Relaxed structures: GeSi2O6

One point defect at a time was put into GeSi2O6: Ge vacancy; Si-on-Ge antisite. The perfect cell has 36 atoms. Its lattice was held, and the atoms relaxed.

A neutral Ge vacancy in GeSi2O6 (C2), 36-atom cell, spin-polarized, relaxed in PBEsol (VASP):
{"group": "C2", "cell": {"a": 11.022, "b": 9.847, "c": 8.666, "beta": 90.61}, "sites": [["Ge", "2a", 0, 0.252, 0], ["Ge", "2a", 0, 0.7221, 0], ["Ge", "2b", 0, 0.4854, 0.5], ["O", "4c", 0.0247, 0.8766, 0.646], ["O", "4c", 0.0552, 0.3821, 0.6473], ["O", "4c", 0.0579, 0.1511, 0.1478], ["O", "4c", 0.0688, 0.6177, 0.1374], ["O", "4c", 0.1008, 0.075, 0.4394], ["O", "4c", 0.1115, 0.8235, 0.916], ["O", "4c", 0.1196, 0.5851, 0.4364], ["O", "4c", 0.1206, 0.3515, 0.9384], ["O", "4c", 0.2123, 0.0295, 0.7742], ["O", "4c", 0.2269, 0.7808, 0.2853], ["O", "4c", 0.2318, 0.5366, 0.7761], ["O", "4c", 0.2338, 0.2837, 0.3168], ["Si", "4c", 0.1551, 0.8799, 0.7469], ["Si", "4c", 0.1627, 0.1404, 0.2806], ["Si", "4c", 0.1703, 0.3874, 0.767], ["Si", "4c", 0.1749, 0.6284, 0.2702]]}

A neutral Si-on-Ge antisite in GeSi2O6 (C2), 36-atom cell, relaxed in PBEsol (VASP):
36
Lattice="0.0295 -4.9233 5.5107 0.0295 4.9233 5.5107 -8.6662 0 -0.0465" pbc="T T T"
O -3.745 0.78 1.172
Si -6.594 -1.152 1.806
Si -2.358 1.323 1.82
O -2.481 -2.114 2.436
O -6.812 0.337 2.413
O -6.065 -2.119 3.011
O -1.861 0.361 3.035
Si -1.984 -1.137 3.638
Si -6.308 1.306 3.615
O -0.524 -1.593 4.194
O -4.856 0.827 4.174
O -0.605 3.27 4.23
O -7.383 -3.618 4.842
O -7.381 1.249 4.841
O -3.039 -1.206 4.882
O -3.142 3.814 4.859
Ge 0.03 -2.592 5.511
Ge -4.304 -0.178 5.487
Ge 0.03 2.276 5.511
Si -4.304 4.765 5.487
O -1.224 -3.618 6.133
O -5.568 -1.206 6.093
O -1.226 1.249 6.133
O -5.465 3.814 6.116
O -8.003 3.27 6.745
O -8.083 -1.593 6.781
O -3.751 0.827 6.801
Si -6.623 -1.137 7.337
Si -2.299 1.306 7.36
O -6.746 0.361 7.939
O -2.542 -2.119 7.964
O -6.126 -2.114 8.539
O -1.795 0.337 8.562
Si -2.013 -1.152 9.169
Si -6.249 1.323 9.155
O -4.862 0.78 9.803
